Relaxed structures: CaY2Al9

In CaY2Al9, one Ca atom in 4 was replaced by Hf or W. All runs used one cell of 48 atoms, in which the atoms and the lattice relaxed.

CaY2Al9 (R-3m), relaxed in PBEsol (our DFT code):
{"group": "R-3m", "cell": {"a": 5.582, "c": 26.101}, "sites": [["Al", "3b", 0, 0, 0.5], ["Al", "6c", 0, 0, 0.3357], ["Al", "18h", 0.0082, 0.5041, 0.9154], ["Ca", "3a", 0, 0, 0], ["Y", "6c", 0, 0, 0.1424]]}

CaY2Al9 (R-3m), relaxed in BEEF-vdW (VASP):
{"group": "R-3m", "cell": {"a": 5.621, "c": 26.222}, "sites": [["Al", "3b", 0, 0, 0.5], ["Al", "6c", 0, 0, 0.3359], ["Al", "18h", 0.0084, 0.5042, 0.9155], ["Ca", "3a", 0, 0, 0], ["Y", "6c", 0, 0, 0.1423]]}

CaY2Al9 (R-3m), relaxed in HSE06 (our DFT code):
{"group": "R-3m", "cell": {"a": 5.631, "c": 26.175}, "sites": [["Al", "3b", 0, 0, 0.5], ["Al", "6c", 0, 0, 0.3364], ["Al", "18h", 0.0092, 0.5046, 0.9155], ["Ca", "3a", 0, 0, 0], ["Y", "6c", 0, 0, 0.1424]]}

Hf substituting for Ca in CaY2Al9 (R-3m), 1 in 4, relaxed in r2SCAN (our DFT code):
48
Lattice="-5.626 -3.2259 8.7544 -0.0168 6.4121 8.7292 -5.5812 3.2195 -8.7284" pbc="T T T"
Y -5.633 3.217 -5.046
Al -2.852 1.627 -4.394
Al -6.972 2.434 -2.244
Al -4.207 2.411 -2.111
Al -5.605 4.817 -2.145
Al -5.632 6.678 -0.061
Hf -10.609 0.06 -0.028
Al -2.323 1.36 -0.047
Al -8.276 1.685 -0.048
Ca -2.868 4.681 0.007
Al -5.75 3.165 0.074
Al -8.467 0.011 2.164
Al -9.821 2.328 2.189
Al -4.203 2.381 2.154
Al -5.639 4.864 2.171
Al -4.276 7.236 2.181
Al -2.907 0.031 2.279
Al -7.078 2.379 2.264
Al -1.514 2.412 2.265
Al -7.032 7.157 2.284
Y -5.661 -0.029 3.723
Y -8.468 4.8 3.725
Y -2.859 4.814 3.731
Al -5.628 3.198 4.371
Al -0.019 3.194 4.353
Y -8.469 1.585 5.019
Y -2.859 1.579 5.003
Y -5.656 6.421 5.006
Al -2.894 6.365 6.447
Al -7.016 -0.786 6.465
Al -7.08 4.018 6.487
Al -1.51 3.989 6.452
Al -9.816 4.063 6.541
Al -4.278 -0.849 6.565
Al -5.642 1.53 6.556
Al -4.202 4.018 6.591
Al -8.456 6.386 6.572
Ca -2.856 1.748 8.725
Al -5.766 3.208 8.665
Ca -5.409 6.394 8.725
Al -5.69 -0.213 8.799
Al -8.356 4.718 8.791
Al -2.273 5.093 8.774
Al -4.256 3.985 10.842
Al -5.655 1.583 10.898
Al -7.025 3.959 10.974
Al -2.897 4.772 13.117
Y -5.67 3.177 13.768

Hf substituting for Ca in CaY2Al9 (R-3m), 1 in 4, relaxed in PBEsol (our DFT code):
48
Lattice="-5.5907 -3.2057 8.7155 -0.0092 6.3905 8.7021 -5.5622 3.1997 -8.6996" pbc="T T T"
Y -5.603 3.2 -5.024
Al -2.844 1.622 -4.379
Al -6.94 2.421 -2.254
Al -5.579 4.789 -2.152
Al -4.19 2.399 -2.112
Al -2.349 1.369 -0.052
Al -8.246 1.672 -0.053
Al -5.604 6.633 -0.06
Hf -10.589 0.054 -0.019
Ca -2.852 4.67 0.003
Al -5.715 3.159 0.068
Al -4.174 2.373 2.147
Al -8.421 0.017 2.159
Al -9.769 2.322 2.186
Al -5.603 4.846 2.172
Al -4.252 7.207 2.185
Al -2.879 0.035 2.279
Al -7.04 2.372 2.262
Al -1.494 2.399 2.263
Al -6.985 7.135 2.283
Y -5.627 -0.023 3.706
Y -8.419 4.782 3.709
Y -2.837 4.796 3.716
Al -0.009 3.183 4.339
Al -5.585 3.189 4.351
Y -8.419 1.584 4.993
Y -2.838 1.577 4.982
Y -5.622 6.394 4.987
Al -6.974 -0.779 6.425
Al -7.041 4.004 6.449
Al -1.495 3.976 6.42
Al -2.871 6.34 6.414
Al -4.254 -0.839 6.526
Al -5.606 1.528 6.514
Al -9.764 4.048 6.501
Al -8.413 6.359 6.539
Al -4.174 4.005 6.56
Al -5.725 3.193 8.632
Ca -2.835 1.734 8.693
Al -2.304 5.052 8.743
Ca -5.392 6.373 8.696
Al -5.646 -0.19 8.759
Al -8.31 4.712 8.755
Al -4.22 3.978 10.804
Al -5.611 1.591 10.868
Al -6.974 3.954 10.943
Al -2.874 4.757 13.07
Y -5.628 3.174 13.714

Hf substituting for Ca in CaY2Al9 (R-3m), 1 in 4, relaxed in BEEF-vdW (VASP):
48
Lattice="-5.6332 -3.2303 8.7599 -0.0139 6.4306 8.7401 -5.5961 3.2249 -8.7383" pbc="T T T"
Y -5.642 3.223 -5.054
Al -2.862 1.633 -4.399
Al -6.986 2.441 -2.258
Al -5.617 4.824 -2.156
Al -4.217 2.415 -2.118
Al -2.358 1.376 -0.052
Al -8.294 1.684 -0.053
Al -5.644 6.681 -0.063
Hf -10.662 0.058 -0.021
Ca -2.873 4.704 0.004
Al -5.754 3.178 0.073
Al -8.478 0.016 2.17
Al -9.836 2.339 2.193
Al -4.207 2.386 2.157
Al -5.647 4.878 2.178
Al -4.284 7.251 2.189
Al -2.904 0.034 2.287
Al -7.092 2.386 2.271
Al -1.511 2.414 2.271
Al -7.038 7.18 2.291
Y -5.669 -0.025 3.723
Y -8.481 4.814 3.726
Y -2.862 4.827 3.73
Al -5.629 3.209 4.374
Al -0.013 3.203 4.358
Y -8.482 1.592 5.022
Y -2.862 1.586 5.01
Y -5.664 6.437 5.013
Al -2.893 6.381 6.447
Al -7.024 -0.787 6.464
Al -7.094 4.03 6.486
Al -1.509 4.003 6.453
Al -9.831 4.072 6.539
Al -4.285 -0.844 6.565
Al -5.65 1.536 6.553
Al -4.204 4.032 6.595
Al -8.469 6.4 6.573
Ca -2.859 1.742 8.734
Al -5.766 3.214 8.671
Ca -5.431 6.412 8.735
Al -5.694 -0.194 8.807
Al -8.367 4.741 8.801
Al -2.309 5.093 8.785
Al -5.66 1.596 10.917
Al -4.257 4 10.853
Al -7.03 3.973 10.992
Al -2.901 4.786 13.131
Y -5.674 3.19 13.784

W substituting for Ca in CaY2Al9 (R-3m), 1 in 4, relaxed in r2SCAN (our DFT code) (doubtful: the result may have an error that comes from the set-up or the analysis):
{"group": "R3m", "cell": {"a": 11.051, "c": 26.761}, "sites": [["Al", "3a", 0, 0, 0.3381], ["Al", "3a", 0, 0, 0.5032], ["Al", "3a", 0, 0, 0.6644], ["Al", "9b", 0.0546, 0.5273, 0.6676], ["Al", "9b", 0.0848, 0.1696, 0.7462], ["Al", "9b", 0.0888, 0.1775, 0.5869], ["Al", "9b", 0.1681, 0.3363, 0.8337], ["Al", "9b", 0.1693, 0.0847, 0.4187], ["Al", "9b", 0.17, 0.085, 0.2549], ["Al", "9b", 0.1976, 0.3951, 0.6701], ["Al", "18c", 0.0058, 0.2588, 0.0883], ["Al", "18c", 0.0924, 0.4236, 0.5804], ["Ca", "9b", 0.0015, 0.5008, 0.0025], ["W", "3a", 0, 0, 0.9571], ["Y", "3a", 0, 0, 0.1412], ["Y", "3a", 0, 0, 0.85], ["Y", "9b", 0.0021, 0.501, 0.1429], ["Y", "9b", 0.0022, 0.5011, 0.8605]]}

W substituting for Ca in CaY2Al9 (R-3m), 1 in 4, relaxed in PBEsol (our DFT code) (doubtful: the result may have an error that comes from the set-up or the analysis):
{"group": "R3m", "cell": {"a": 11.002, "c": 26.655}, "sites": [["Al", "3a", 0, 0, 0.3372], ["Al", "3a", 0, 0, 0.5026], ["Al", "3a", 0, 0, 0.6639], ["Al", "9b", 0.0518, 0.5259, 0.6667], ["Al", "9b", 0.0846, 0.1691, 0.7461], ["Al", "9b", 0.0887, 0.1773, 0.5858], ["Al", "9b", 0.1682, 0.3364, 0.8329], ["Al", "9b", 0.169, 0.0845, 0.4184], ["Al", "9b", 0.1696, 0.0848, 0.2536], ["Al", "9b", 0.1964, 0.3927, 0.6693], ["Al", "18c", 0.006, 0.2591, 0.0877], ["Al", "18c", 0.0922, 0.4232, 0.5792], ["Ca", "9b", 0.0014, 0.5007, 0.0018], ["W", "3a", 0, 0, 0.9569], ["Y", "3a", 0, 0, 0.1396], ["Y", "3a", 0, 0, 0.8497], ["Y", "9b", 0.0022, 0.5011, 0.1423], ["Y", "9b", 0.0024, 0.5012, 0.8596]]}

W substituting for Ca in CaY2Al9 (R-3m), 1 in 4, relaxed in BEEF-vdW (VASP) (doubtful: the result may have an error that comes from the set-up or the analysis):
{"group": "R3m", "cell": {"a": 11.072, "c": 26.817}, "sites": [["Al", "3a", 0, 0, 0.3374], ["Al", "3a", 0, 0, 0.5026], ["Al", "3a", 0, 0, 0.6637], ["Al", "9b", 0.0525, 0.5262, 0.6667], ["Al", "9b", 0.0847, 0.1694, 0.7458], ["Al", "9b", 0.0888, 0.1775, 0.5859], ["Al", "9b", 0.168, 0.3361, 0.8329], ["Al", "9b", 0.1693, 0.0847, 0.4182], ["Al", "9b", 0.1698, 0.0849, 0.2539], ["Al", "9b", 0.1963, 0.3926, 0.6694], ["Al", "18c", 0.0059, 0.2585, 0.0876], ["Al", "18c", 0.0919, 0.423, 0.5793], ["Ca", "9b", 0.0014, 0.5007, 0.0017], ["W", "3a", 0, 0, 0.9569], ["Y", "3a", 0, 0, 0.1404], ["Y", "3a", 0, 0, 0.8494], ["Y", "9b", 0.0021, 0.5011, 0.1421], ["Y", "9b", 0.0022, 0.5011, 0.8598]]}

W substituting for Ca in CaY2Al9 (R-3m), 1 in 4, relaxed in HSE06 (our DFT code) (doubtful: the result may have an error that comes from the set-up or the analysis):
{"group": "R3m", "cell": {"a": 11.08, "c": 26.813}, "sites": [["Al", "3a", 0, 0, 0.3389], ["Al", "3a", 0, 0, 0.5036], ["Al", "3a", 0, 0, 0.6639], ["Al", "9b", 0.0558, 0.5279, 0.6674], ["Al", "9b", 0.0848, 0.1695, 0.7463], ["Al", "9b", 0.0894, 0.1788, 0.587], ["Al", "9b", 0.1685, 0.337, 0.8335], ["Al", "9b", 0.1691, 0.0845, 0.4195], ["Al", "9b", 0.1702, 0.0851, 0.255], ["Al", "9b", 0.1995, 0.3991, 0.6705], ["Al", "18c", 0.0065, 0.2595, 0.0885], ["Al", "18c", 0.0935, 0.4245, 0.5798], ["Ca", "9b", 0.0015, 0.5008, 0.0027], ["W", "3a", 0, 0, 0.9562], ["Y", "3a", 0, 0, 0.1406], ["Y", "3a", 0, 0, 0.8497], ["Y", "9b", 0.0024, 0.5012, 0.8609], ["Y", "9b", 0.0026, 0.5013, 0.1425]]}
